Relaxed structures: Nb5Mo

In Nb5Mo, every Nb atom was replaced by Ti, V, Ta or W. Each began in the structure of Nb5Mo, and the atoms and the lattice relaxed within its symmetry.

Nb5Mo (P4/mmm), relaxed in BLYP (Quantum ESPRESSO):
{"group": "P4/mmm", "cell": {"a": 3.312, "c": 10.05}, "sites": [["Mo", "1d", 0.5, 0.5, 0.5], ["Nb", "1a", 0, 0, 0], ["Nb", "2g", 0, 0, 0.3405], ["Nb", "2h", 0.5, 0.5, 0.1671]]}

Nb5Mo (P4/mmm), relaxed in vdW-DF2 (VASP):
{"group": "P4/mmm", "cell": {"a": 3.335, "c": 10.124}, "sites": [["Mo", "1d", 0.5, 0.5, 0.5], ["Nb", "1a", 0, 0, 0], ["Nb", "2g", 0, 0, 0.3404], ["Nb", "2h", 0.5, 0.5, 0.1671]]}

Ti5Mo (P4/mmm), unstable to distortion according to a learned potential, relaxed in vdW-DF2 (VASP):
{"group": "P4/mmm", "cell": {"a": 3.208, "c": 10.286}, "sites": [["Mo", "1d", 0.5, 0.5, 0.5], ["Ti", "1a", 0, 0, 0], ["Ti", "2g", 0, 0, 0.3506], ["Ti", "2h", 0.5, 0.5, 0.1726]]}

Ti5Mo (P4/mmm), unstable to distortion according to a learned potential, relaxed in BLYP (SIESTA):
{"group": "P4/mmm", "cell": {"a": 3.207, "c": 10.181}, "sites": [["Mo", "1d", 0.5, 0.5, 0.5], ["Ti", "1a", 0, 0, 0], ["Ti", "2g", 0, 0, 0.3512], ["Ti", "2h", 0.5, 0.5, 0.1711]]}

V5Mo (P4/mmm), relaxed in r2SCAN (our DFT code):
{"group": "P4/mmm", "cell": {"a": 3.014, "c": 8.993}, "sites": [["Mo", "1d", 0.5, 0.5, 0.5], ["V", "1a", 0, 0, 0], ["V", "2g", 0, 0, 0.3303], ["V", "2h", 0.5, 0.5, 0.1625]]}

V5Mo (P4/mmm), relaxed in PBEsol (our DFT code):
{"group": "P4/mmm", "cell": {"a": 2.992, "c": 8.922}, "sites": [["Mo", "1d", 0.5, 0.5, 0.5], ["V", "1a", 0, 0, 0], ["V", "2g", 0, 0, 0.3298], ["V", "2h", 0.5, 0.5, 0.1627]]}

V5Mo (P4/mmm), relaxed in vdW-DF2 (VASP):
{"group": "P4/mmm", "cell": {"a": 3.08, "c": 9.169}, "sites": [["Mo", "1d", 0.5, 0.5, 0.5], ["V", "1a", 0, 0, 0], ["V", "2g", 0, 0, 0.3287], ["V", "2h", 0.5, 0.5, 0.1623]]}

V5Mo (P4/mmm), relaxed in r2SCAN+SOC (our DFT code):
{"group": "P4/mmm", "cell": {"a": 3.014, "c": 8.991}, "sites": [["Mo", "1d", 0.5, 0.5, 0.5], ["V", "1a", 0, 0, 0], ["V", "2g", 0, 0, 0.3302], ["V", "2h", 0.5, 0.5, 0.1625]]}

V5Mo (P4/mmm), relaxed in HSE06 (our DFT code):
{"group": "P4/mmm", "cell": {"a": 3.003, "c": 8.911}, "sites": [["Mo", "1d", 0.5, 0.5, 0.5], ["V", "1a", 0, 0, 0], ["V", "2g", 0, 0, 0.33], ["V", "2h", 0.5, 0.5, 0.1607]]}

V5Mo (P4/mmm), relaxed in BLYP (SIESTA):
{"group": "P4/mmm", "cell": {"a": 3.07, "c": 9.124}, "sites": [["Mo", "1d", 0.5, 0.5, 0.5], ["V", "1a", 0, 0, 0], ["V", "2g", 0, 0, 0.3294], ["V", "2h", 0.5, 0.5, 0.1623]]}

Ta5Mo (P4/mmm), relaxed in BLYP (Quantum ESPRESSO):
{"group": "P4/mmm", "cell": {"a": 3.307, "c": 10.07}, "sites": [["Mo", "1d", 0.5, 0.5, 0.5], ["Ta", "1a", 0, 0, 0], ["Ta", "2g", 0, 0, 0.3417], ["Ta", "2h", 0.5, 0.5, 0.1673]]}

Ta5Mo (P4/mmm), relaxed in vdW-DF2 (VASP):
{"group": "P4/mmm", "cell": {"a": 3.34, "c": 10.134}, "sites": [["Mo", "1d", 0.5, 0.5, 0.5], ["Ta", "1a", 0, 0, 0], ["Ta", "2g", 0, 0, 0.3416], ["Ta", "2h", 0.5, 0.5, 0.1674]]}

Ta5Mo (P4/mmm), relaxed in r2SCAN+SOC (our DFT code):
{"group": "P4/mmm", "cell": {"a": 3.263, "c": 9.901}, "sites": [["Mo", "1d", 0.5, 0.5, 0.5], ["Ta", "1a", 0, 0, 0], ["Ta", "2g", 0, 0, 0.3423], ["Ta", "2h", 0.5, 0.5, 0.1672]]}

Ta5Mo (P4/mmm), relaxed in HSE06 (our DFT code):
{"group": "P4/mmm", "cell": {"a": 3.266, "c": 9.912}, "sites": [["Mo", "1d", 0.5, 0.5, 0.5], ["Ta", "1a", 0, 0, 0], ["Ta", "2g", 0, 0, 0.3443], ["Ta", "2h", 0.5, 0.5, 0.166]]}

W5Mo (P4/mmm), relaxed in vdW-DF2 (VASP):
{"group": "P4/mmm", "cell": {"a": 3.242, "c": 9.727}, "sites": [["Mo", "1d", 0.5, 0.5, 0.5], ["W", "1a", 0, 0, 0], ["W", "2g", 0, 0, 0.3339], ["W", "2h", 0.5, 0.5, 0.1671]]}

W5Mo (P4/mmm), relaxed in BLYP (SIESTA):
{"group": "P4/mmm", "cell": {"a": 3.218, "c": 9.655}, "sites": [["Mo", "1d", 0.5, 0.5, 0.5], ["W", "1a", 0, 0, 0], ["W", "2g", 0, 0, 0.3336], ["W", "2h", 0.5, 0.5, 0.1671]]}

W5Mo (P4/mmm), held on the lattice of Nb5Mo, relaxed in vdW-DF2 (VASP):
{"group": "P4/mmm", "cell": {"a": 3.335, "c": 10.125}, "sites": [["Mo", "1d", 0.5, 0.5, 0.5], ["W", "1a", 0, 0, 0], ["W", "2g", 0, 0, 0.333], ["W", "2h", 0.5, 0.5, 0.1669]]}

W5Mo (P4/mmm), held on the lattice of Nb5Mo, relaxed in BLYP (SIESTA):
{"group": "P4/mmm", "cell": {"a": 3.314, "c": 10.049}, "sites": [["Mo", "1d", 0.5, 0.5, 0.5], ["W", "1a", 0, 0, 0], ["W", "2g", 0, 0, 0.3327], ["W", "2h", 0.5, 0.5, 0.167]]}
